Relaxed structures: Ta3Al2

Films of Ta3Al2 were cut with (100) or (101) faces. Each has the bulk's composition, and bare surfaces. The in-plane lattice was held at the bulk's, and all atoms relaxed.

Ta3Al2 (P4/mbm), relaxed in PBEsol:
{"group": "P4/mbm", "cell": {"a": 6.915, "c": 3.462}, "sites": [["Al", "4g", 0.1258, 0.3742, 0], ["Ta", "2a", 0, 0, 0], ["Ta", "4h", 0.1744, 0.6744, 0.5]]}

The (100) surface of Ta3Al2 (P4/mbm), 10.4 Å film, relaxed in r2SCAN:
15
Lattice="6.9407 0 0 0 3.4779 0 0 0 22.3303" pbc="T T F"
Al 2.734 0 6.587
Ta 4.989 1.739 6.699
Ta 6.902 0 7.746
Al 4.294 0 8.578
Ta 2.233 1.739 8.802
Ta 5.706 1.739 9.966
Al 0.884 0 10.282
Ta 3.47 0 11.165
Al 6.056 0 12.049
Ta 1.234 1.739 12.365
Ta 4.708 1.739 13.528
Al 2.647 0 13.752
Ta 0.038 0 14.585
Ta 1.952 1.739 15.631
Al 4.206 0 15.743

The (100) surface of Ta3Al2 (P4/mbm), 10.4 Å film, relaxed in PBEsol:
15
Lattice="6.9146 0 0 0 3.4622 0 0 0 22.3303" pbc="T T F"
Al 2.723 0 6.581
Ta 5 1.731 6.727
Ta 6.893 0 7.764
Al 4.271 0 8.586
Ta 2.213 1.731 8.806
Ta 5.682 1.731 9.967
Al 0.883 0 10.289
Ta 3.457 0 11.165
Al 6.031 0 12.042
Ta 1.232 1.731 12.363
Ta 4.702 1.731 13.525
Al 2.643 0 13.744
Ta 0.022 0 14.566
Ta 1.914 1.731 15.603
Al 4.192 0 15.75

The (101) surface of Ta3Al2 (P4/mbm), 10.8 Å film, relaxed in r2SCAN:
35
Lattice="6.9407 0 0 0 7.7633 0 0 0 23.3578" pbc="T T F"
Ta 5.624 1.709 6.791
Al 2.645 5.094 6.759
Ta 6.937 6.171 7.217
Al 4.315 7.043 7.198
Ta 0.764 3.465 7.657
Al 0.991 0.831 7.889
Ta 4.956 4.325 8.071
Ta 3.572 1.554 8.632
Ta 2.25 6.615 9.123
Al 6.098 2.208 9.273
Al 2.596 3.922 9.541
Ta 5.835 7.339 9.497
Ta 0.005 4.652 10.176
Al 4.34 5.459 10.455
Ta 1.372 1.808 10.652
Ta 4.58 2.895 11.231
Al 0.879 6.945 11.388
Ta 3.47 0.002 11.679
Al 6.062 0.823 11.97
Ta 2.361 4.872 12.127
Ta 5.569 5.96 12.706
Al 2.601 2.308 12.903
Ta 6.936 3.116 13.181
Al 4.345 3.846 13.817
Ta 1.106 0.429 13.861
Al 0.843 5.559 14.085
Ta 4.69 1.152 14.235
Ta 3.368 6.213 14.726
Ta 1.985 3.443 15.287
Al 5.949 6.937 15.468
Ta 6.177 4.303 15.701
Ta 0.004 1.597 16.141
Al 2.626 0.725 16.16
Al 4.296 2.674 16.598
Ta 1.316 6.058 16.567

The (101) surface of Ta3Al2 (P4/mbm), 10.8 Å film, relaxed in PBEsol:
35
Lattice="6.9146 0 0 0 7.733 0 0 0 23.3578" pbc="T T F"
Ta 5.587 1.717 6.832
Al 2.641 5.053 6.778
Ta -0.001 6.116 7.249
Al 4.298 7.006 7.238
Ta 0.755 3.44 7.675
Al 1.007 0.816 7.859
Ta 4.946 4.286 8.1
Ta 3.555 1.546 8.657
Ta 2.228 6.589 9.149
Al 6.083 2.181 9.31
Al 2.583 3.905 9.542
Ta 5.854 7.287 9.495
Ta 0.011 4.628 10.193
Al 4.328 5.449 10.45
Ta 1.395 1.781 10.645
Ta 4.548 2.902 11.241
Al 0.878 6.906 11.417
Ta 3.457 0.002 11.679
Al 6.037 0.832 11.941
Ta 2.367 4.836 12.117
Ta 5.519 5.956 12.713
Al 2.587 2.289 12.907
Ta 6.904 3.11 13.165
Al 4.331 3.833 13.816
Ta 1.061 0.451 13.863
Al 0.832 5.556 14.048
Ta 4.686 1.149 14.208
Ta 3.36 6.192 14.701
Ta 1.968 3.452 15.258
Al 5.907 6.921 15.498
Ta 6.159 4.298 15.683
Al 2.617 0.731 16.119
Ta 0.001 1.621 16.109
Ta 1.328 6.021 16.525
Al 4.274 2.684 16.579
